Ti6As2O (C2/m)

The starting structure is a calculated one, made by putting other elements into a structure from the Materials Project or the Crystallography Open Database and relaxing it with the learned potential PET-OMat.

Method
Our DFT code relaxed the cell in r2SCAN, with our DFT code's soft PAW datasets, plane waves to 500 eV, Gaussian smearing of 0.1 eV. That geometry also served for the hybrid HSE06 (our DFT code). A copy was also relaxed with PBEsol (our DFT code) and the machine-learned potential MACE-MPA-0.

Computing times, on virtual CPUs of a shared AMD EPYC server
Method | k-points | One run
r2SCAN (our DFT code) | 11×11×4 | 88 s on 1 CPU
r2SCAN (VASP) | 11×11×4 | not given
PBEsol (our DFT code) | 11×11×4 | 62 s on 1 CPU
mBEEF (VASP) | 11×11×4 | not given
r2SCAN (our DFT code, second run) | 11×11×4 | 55 s on 1 CPU
HSE06 (our DFT code) | 10×10×4 | 74 s on 8 CPUs
MACE-MPA-0 | n/a | under 1 s on 1 CPU
PBEsol+DMFT (w2dynamics) | 12×12×4 | not given
One run is the wall time to compute the 9-atom cell from scratch, at fixed geometry with those k-points, plus any analysis of its bands, orbitals and charges, which differs between methods. DMFT's k-points and times are for primitive cells, which can have fewer atoms, and one run covers its bands and all the iterations of its loop.

HSE06 tends to make a metal's bands too wide and its moments too large, so a GGA is often nearer to measurement. The density of states is a broadened average over interpolated bands, and can be 20% or more from the value at the Fermi level itself.

Properties
Property | Method and value
Formation energy (eV/atom) | r2SCAN gives −1.259, PBEsol gives −1.231, MACE-MPA-0 gives −1.153
Volume per atom (Å³) | r2SCAN gives 14.58, PBEsol gives 14.22, MACE-MPA-0 gives 14.48
Bulk modulus (GPa) | PBEsol gives 161, MACE-MPA-0 gives 153
Density of states within 0.4 eV of E_F (states/eV per atom) | r2SCAN gives 0.67, HSE06 gives 0.48, PBEsol gives 0.71
Shear modulus (GPa) | PBEsol gives 82, MACE-MPA-0 gives 67
Debye temperature from elasticity (K) | PBEsol gives 511, MACE-MPA-0 gives 466

It has no band gap in r2SCAN, and the states at the Fermi level are mainly Ti d. It has none in HSE06 either. Dynamical mean-field theory (PBEsol+DMFT in w2dynamics; U = 4.6 eV and J = 0.57 eV on Ti d; a static U of 2 eV on As p and 8 eV on O p) describes the paramagnet at 600 K. Such results depend on U and J, and some true Mott insulators stay metals. The paramagnet is a Fermi liquid. It has a mass enhancement of 1.3 and no large unscreened d moment.

Stability
At 0 K, PBEsol finds no imaginary vibration at the zone centre.

Structure
The crystal is monoclinic, C2/m (No. 12), with a = 9.961 Å, b = 3.350 Å, c = 7.867 Å, β = 91.2°. Its sites are O 2a (0, 0, 0); Ti 4i (0.050, 0, 0.741), 4i (0.364, 0, 0.552), 4i (0.632, 0, 0.041); As 4i (0.246, 0, 0.251).